Relaxed structures: Sc2In2Al3N7

Biaxial strain was applied to Sc2In2Al3N7 in the (0001) plane. Positive strain is tensile. The atoms and the rest of the lattice relaxed, so that the only stress is the imposed one.

Sc2In2Al3N7 (R3m), -3% biaxial strain in the (0001) plane, relaxed in PBEsol (VASP):
{"group": "R3m", "cell": {"a": 2.986, "c": 53.659}, "sites": [["Al", "3a", 0, 0, 0.1442], ["Al", "3a", 0, 0, 0.7149], ["Al", "3a", 0, 0, 0.8542], ["In", "3a", 0, 0, 0.4296], ["In", "3a", 0, 0, 0.5688], ["N", "3a", 0, 0, 0.0689], ["N", "3a", 0, 0, 0.2081], ["N", "3a", 0, 0, 0.3605], ["N", "3a", 0, 0, 0.4991], ["N", "3a", 0, 0, 0.6443], ["N", "3a", 0, 0, 0.7902], ["N", "3a", 0, 0, 0.9287], ["Sc", "3a", 0, 0, 0.0024], ["Sc", "3a", 0, 0, 0.2862]]}

Sc2In2Al3N7 (R3m), -1.5% biaxial strain in the (0001) plane, relaxed in PBEsol (VASP):
{"group": "R3m", "cell": {"a": 3.032, "c": 53.333}, "sites": [["Al", "3a", 0, 0, 0.1442], ["Al", "3a", 0, 0, 0.7148], ["Al", "3a", 0, 0, 0.8543], ["In", "3a", 0, 0, 0.4296], ["In", "3a", 0, 0, 0.5689], ["N", "3a", 0, 0, 0.0689], ["N", "3a", 0, 0, 0.2083], ["N", "3a", 0, 0, 0.3604], ["N", "3a", 0, 0, 0.4992], ["N", "3a", 0, 0, 0.6442], ["N", "3a", 0, 0, 0.7901], ["N", "3a", 0, 0, 0.9287], ["Sc", "3a", 0, 0, 0.0023], ["Sc", "3a", 0, 0, 0.2861]]}

Sc2In2Al3N7 (R3m), +1.5% biaxial strain in the (0001) plane, relaxed in PBEsol (VASP):
{"group": "R3m", "cell": {"a": 3.124, "c": 52.698}, "sites": [["Al", "3a", 0, 0, 0.1455], ["Al", "3a", 0, 0, 0.2853], ["Al", "3a", 0, 0, 0.8559], ["In", "3a", 0, 0, 0.4308], ["In", "3a", 0, 0, 0.5705], ["N", "3a", 0, 0, 0.0712], ["N", "3a", 0, 0, 0.2101], ["N", "3a", 0, 0, 0.3559], ["N", "3a", 0, 0, 0.5008], ["N", "3a", 0, 0, 0.6399], ["N", "3a", 0, 0, 0.7914], ["N", "3a", 0, 0, 0.9311], ["Sc", "3a", 0, 0, 0.7139], ["Sc", "3a", 0, 0, 0.9978]]}

Sc2In2Al3N7 (R3m), +3% biaxial strain in the (0001) plane, relaxed in PBEsol (VASP):
{"group": "R3m", "cell": {"a": 3.171, "c": 52.384}, "sites": [["Al", "3a", 0, 0, 0.1454], ["Al", "3a", 0, 0, 0.2853], ["Al", "3a", 0, 0, 0.8559], ["In", "3a", 0, 0, 0.4307], ["In", "3a", 0, 0, 0.5705], ["N", "3a", 0, 0, 0.0711], ["N", "3a", 0, 0, 0.2102], ["N", "3a", 0, 0, 0.3559], ["N", "3a", 0, 0, 0.5008], ["N", "3a", 0, 0, 0.64], ["N", "3a", 0, 0, 0.7913], ["N", "3a", 0, 0, 0.9311], ["Sc", "3a", 0, 0, 0.7139], ["Sc", "3a", 0, 0, 0.9978]]}

Sc2In2Al3N7 (R3m), +3% biaxial strain in the (0001) plane, other dimensions held, relaxed in PBEsol (VASP):
{"group": "R3m", "cell": {"a": 3.171, "c": 53.013}, "sites": [["Al", "3a", 0, 0, 0.1454], ["Al", "3a", 0, 0, 0.2853], ["Al", "3a", 0, 0, 0.8559], ["In", "3a", 0, 0, 0.4307], ["In", "3a", 0, 0, 0.5706], ["N", "3a", 0, 0, 0.0711], ["N", "3a", 0, 0, 0.2102], ["N", "3a", 0, 0, 0.3559], ["N", "3a", 0, 0, 0.5008], ["N", "3a", 0, 0, 0.6401], ["N", "3a", 0, 0, 0.7913], ["N", "3a", 0, 0, 0.9311], ["Sc", "3a", 0, 0, 0.7139], ["Sc", "3a", 0, 0, 0.9978]]}
